Relaxed structures: Tl2HgSnSe4

In Tl2HgSnSe4, one Hg atom in 4 was replaced by Cu or Ag. All runs used one cell of 32 atoms, in which the atoms and the lattice relaxed.

Tl2HgSnSe4 (I-42m), relaxed in r2SCAN:
{"group": "I-42m", "cell": {"a": 8.148, "c": 6.988}, "sites": [["Hg", "2a", 0, 0, 0], ["Se", "8i", 0.172, 0.172, 0.2689], ["Sn", "2b", 0, 0, 0.5], ["Tl", "4c", 0, 0.5, 0]]}

Tl2HgSnSe4 (I-42m), relaxed in PBEsol:
{"group": "I-42m", "cell": {"a": 7.967, "c": 6.858}, "sites": [["Hg", "2a", 0, 0, 0], ["Se", "8i", 0.1774, 0.1774, 0.2659], ["Sn", "2b", 0, 0, 0.5], ["Tl", "4c", 0, 0.5, 0]]}

Tl2HgSnSe4 (I-42m), relaxed in r2SCAN+SOC:
{"group": "I-42m", "cell": {"a": 8.135, "c": 6.966}, "sites": [["Hg", "2a", 0, 0, 0], ["Se", "8i", 0.1721, 0.1721, 0.268], ["Sn", "2b", 0, 0, 0.5], ["Tl", "4c", 0, 0.5, 0]]}

Cu substituting for Hg in Tl2HgSnSe4 (I-42m), 1 in 4, relaxed in r2SCAN:
{"group": "I-4m2", "cell": {"a": 11.446, "c": 13.842}, "sites": [["Cu", "2a", 0, 0, 0], ["Hg", "2b", 0, 0, 0.5], ["Hg", "2c", 0, 0.5, 0.25], ["Hg", "2d", 0, 0.5, 0.75], ["Se", "8i", 0, 0.164, 0.8802], ["Se", "8i", 0, 0.1718, 0.3627], ["Se", "8i", 0, 0.3259, 0.6159], ["Se", "8i", 0, 0.3265, 0.1161], ["Sn", "4e", 0, 0, 0.2442], ["Sn", "4f", 0, 0.5, 0.5001], ["Tl", "8g", 0.2445, 0.2445, 0], ["Tl", "8h", 0.2454, 0.2546, 0.75]]}

Cu substituting for Hg in Tl2HgSnSe4 (I-42m), 1 in 4, relaxed in PBEsol:
{"group": "I-4m2", "cell": {"a": 11.145, "c": 13.579}, "sites": [["Cu", "2a", 0, 0, 0], ["Hg", "2b", 0, 0, 0.5], ["Hg", "2c", 0, 0.5, 0.25], ["Hg", "2d", 0, 0.5, 0.75], ["Se", "8i", 0, 0.1708, 0.8822], ["Se", "8i", 0, 0.1777, 0.3643], ["Se", "8i", 0, 0.3193, 0.6173], ["Se", "8i", 0, 0.3199, 0.1177], ["Sn", "4e", 0, 0, 0.2428], ["Sn", "4f", 0, 0.5, 0], ["Tl", "8g", 0.2454, 0.2454, 0], ["Tl", "8h", 0.2446, 0.2554, 0.75]]}

Cu substituting for Hg in Tl2HgSnSe4 (I-42m), 1 in 4, relaxed in r2SCAN+SOC:
{"group": "I-4m2", "cell": {"a": 11.428, "c": 13.801}, "sites": [["Cu", "2a", 0, 0, 0], ["Hg", "2b", 0, 0, 0.5], ["Hg", "2c", 0, 0.5, 0.25], ["Hg", "2d", 0, 0.5, 0.75], ["Se", "8i", 0, 0.1645, 0.8803], ["Se", "8i", 0, 0.1719, 0.3632], ["Se", "8i", 0, 0.3257, 0.6164], ["Se", "8i", 0, 0.3263, 0.1166], ["Sn", "4e", 0, 0, 0.2443], ["Sn", "4f", 0, 0.5, 0.5001], ["Tl", "8g", 0.2439, 0.2439, 0], ["Tl", "8h", 0.2452, 0.2548, 0.75]]}

Cu substituting for Hg in Tl2HgSnSe4 (I-42m), 1 in 4, relaxed in HSE06:
{"group": "I-4m2", "cell": {"a": 11.476, "c": 13.872}, "sites": [["Cu", "2a", 0, 0, 0], ["Hg", "2b", 0, 0, 0.5], ["Hg", "2c", 0, 0.5, 0.25], ["Hg", "2d", 0, 0.5, 0.75], ["Se", "8i", 0, 0.1645, 0.878], ["Se", "8i", 0, 0.1699, 0.3628], ["Se", "8i", 0, 0.3278, 0.6158], ["Se", "8i", 0, 0.3282, 0.1163], ["Sn", "4e", 0, 0, 0.2444], ["Sn", "4f", 0, 0.5, 0], ["Tl", "8g", 0.2409, 0.2409, 0], ["Tl", "8h", 0.2441, 0.2559, 0.75]]}

Ag substituting for Hg in Tl2HgSnSe4 (I-42m), 1 in 4, relaxed in r2SCAN:
{"group": "I-4m2", "cell": {"a": 11.384, "c": 13.994}, "sites": [["Ag", "2a", 0, 0, 0], ["Hg", "2b", 0, 0, 0.5], ["Hg", "2c", 0, 0.5, 0.25], ["Hg", "2d", 0, 0.5, 0.75], ["Se", "8i", 0, 0.1732, 0.3648], ["Se", "8i", 0, 0.1755, 0.865], ["Se", "8i", 0, 0.3262, 0.1165], ["Se", "8i", 0, 0.3263, 0.6151], ["Sn", "4e", 0, 0, 0.2477], ["Sn", "4f", 0, 0.5, 0.0004], ["Tl", "8g", 0.2406, 0.2406, 0], ["Tl", "8h", 0.2452, 0.2548, 0.75]]}

Ag substituting for Hg in Tl2HgSnSe4 (I-42m), 1 in 4, relaxed in PBEsol:
{"group": "I-4m2", "cell": {"a": 11.119, "c": 13.719}, "sites": [["Ag", "2a", 0, 0, 0], ["Hg", "2b", 0, 0, 0.5], ["Hg", "2c", 0, 0.5, 0.25], ["Hg", "2d", 0, 0.5, 0.75], ["Se", "8i", 0, 0.1785, 0.366], ["Se", "8i", 0, 0.1808, 0.8681], ["Se", "8i", 0, 0.3201, 0.1182], ["Se", "8i", 0, 0.3205, 0.6167], ["Sn", "4e", 0, 0, 0.2463], ["Sn", "4f", 0, 0.5, 0.0006], ["Tl", "8g", 0.2426, 0.2426, 0], ["Tl", "8h", 0.246, 0.254, 0.75]]}

Ag substituting for Hg in Tl2HgSnSe4 (I-42m), 1 in 4, relaxed in r2SCAN+SOC:
{"group": "I-4m2", "cell": {"a": 11.364, "c": 13.957}, "sites": [["Ag", "2a", 0, 0, 0], ["Hg", "2b", 0, 0, 0.5], ["Hg", "2c", 0, 0.5, 0.25], ["Hg", "2d", 0, 0.5, 0.75], ["Se", "8i", 0, 0.1733, 0.3654], ["Se", "8i", 0, 0.176, 0.865], ["Se", "8i", 0, 0.3261, 0.117], ["Se", "8i", 0, 0.3262, 0.6157], ["Sn", "4e", 0, 0, 0.2478], ["Sn", "4f", 0, 0.5, 0.0004], ["Tl", "8g", 0.2399, 0.2399, 0], ["Tl", "8h", 0.2448, 0.2552, 0.75]]}

Ag substituting for Hg in Tl2HgSnSe4 (I-42m), 1 in 4, relaxed in HSE06:
{"group": "I-4m2", "cell": {"a": 11.421, "c": 14.02}, "sites": [["Ag", "2a", 0, 0, 0], ["Hg", "2b", 0, 0, 0.5], ["Hg", "2c", 0, 0.5, 0.25], ["Hg", "2d", 0, 0.5, 0.75], ["Se", "8i", 0, 0.1711, 0.3648], ["Se", "8i", 0, 0.1755, 0.8637], ["Se", "8i", 0, 0.3282, 0.1167], ["Se", "8i", 0, 0.3283, 0.6153], ["Sn", "4e", 0, 0, 0.2478], ["Sn", "4f", 0, 0.5, 0.0003], ["Tl", "8g", 0.2353, 0.2353, 0], ["Tl", "8h", 0.2444, 0.2556, 0.75]]}
